Zr6Co4GeSi5 (Cm)

The starting structure is that of Zr3Co2Si3 (Cmcm), with 1/6 of the Si replaced by Ge in one ordered arrangement.

PBEsol: plane-wave DFT, gave the structure
MACE-MPA-0: machine-learned potential, relaxed for itself
r2SCAN: meta-GGA DFT, relaxed for itself

Computing times, on virtual CPUs of a shared Intel Xeon (Granite Rapids) server
Method | k-points | One run
PBEsol | 8×8×2 | 80 s on 4 CPUs
r2SCAN | 8×8×2 | 64 s on 4 CPUs
MACE-MPA-0 | n/a | under 1 s on 1 CPU
One run is the wall time to compute the 16-atom cell from scratch, at fixed geometry with those k-points, plus any analysis of its bands, orbitals and charges, which differs between methods.

The density of states is a broadened average over interpolated bands, and can be 20% or more from the value at the Fermi level itself. The properties listed below are for a state with no moment on Co. The k-mesh alone can make changes of about 3% in the density of states, so its trend here is hardly resolved.

Property | PBEsol | MACE-MPA-0 | r2SCAN
Formation energy (eV/atom) | −0.919 | −0.845 | −0.821
Bulk modulus (GPa) | n/a | 157 | n/a
Density of states within 0.4 eV of E_F (states/eV per atom) | 0.75 | n/a | 0.69

At 0 K, MACE-MPA-0 finds no imaginary vibration in a supercell of 64 atoms.

data_Zr6Co4GeSi5
_symmetry_space_group_name_H-M 'Cm'
_symmetry_Int_Tables_number 8
_cell_length_a 9.901
_cell_length_b 3.829
_cell_length_c 12.926
_cell_angle_alpha 90
_cell_angle_beta 90.82
_cell_angle_gamma 90
loop_
_atom_site_label
_atom_site_fract_x
_atom_site_fract_y
_atom_site_fract_z
Si1 0.6114 0 0.5445
Si2 0.3872 0 0.4556
Si3 0.6229 0 0.961
Si4 0.3388 0 0.7458
Si5 0.6599 0 0.2554
Co1 0.7799 0 0.1001
Co2 0.2139 0 0.9008
Co3 0.7763 0 0.4219
Co4 0.2226 0 0.5781
Ge1 0.3858 0 0.0371
Zr1 0.9236 0 0.6128
Zr2 0.0745 0 0.3874
Zr3 0.9261 0 0.8826
Zr4 0.078 0 0.1165
Zr5 0.6372 0 0.7514
Zr6 0.3616 0 0.2488